Relaxed structures: Sc2BC2

In Sc2BC2, every Sc atom was replaced by Li or Ga. Each began in the structure of Sc2BC2, and the atoms and the lattice relaxed within its symmetry.

Li2BC2 (I4/mmm), unstable to distortion according to a learned potential, relaxed in PBE (VASP):
{"group": "I4/mmm", "cell": {"a": 2.89, "c": 11.77}, "sites": [["B", "2a", 0, 0, 0], ["C", "4e", 0, 0, 0.1231], ["Li", "4e", 0, 0, 0.3154]]}

Ga2BC2 (I4/mmm), unstable to distortion according to a learned potential, relaxed in PBE (VASP) (doubtful):
{"group": "I4/mmm", "cell": {"a": 3.318, "c": 10.229}, "sites": [["B", "2a", 0, 0, 0], ["C", "4e", 0, 0, 0.1407], ["Ga", "4e", 0, 0, 0.3452]]}

Li2BC2 (I4/mmm), held on the lattice of Sc2BC2, relaxed in PBE (VASP):
{"group": "I4/mmm", "cell": {"a": 3.34, "c": 10.687}, "sites": [["B", "2a", 0, 0, 0], ["C", "4e", 0, 0, 0.1326], ["Li", "4e", 0, 0, 0.3279]]}
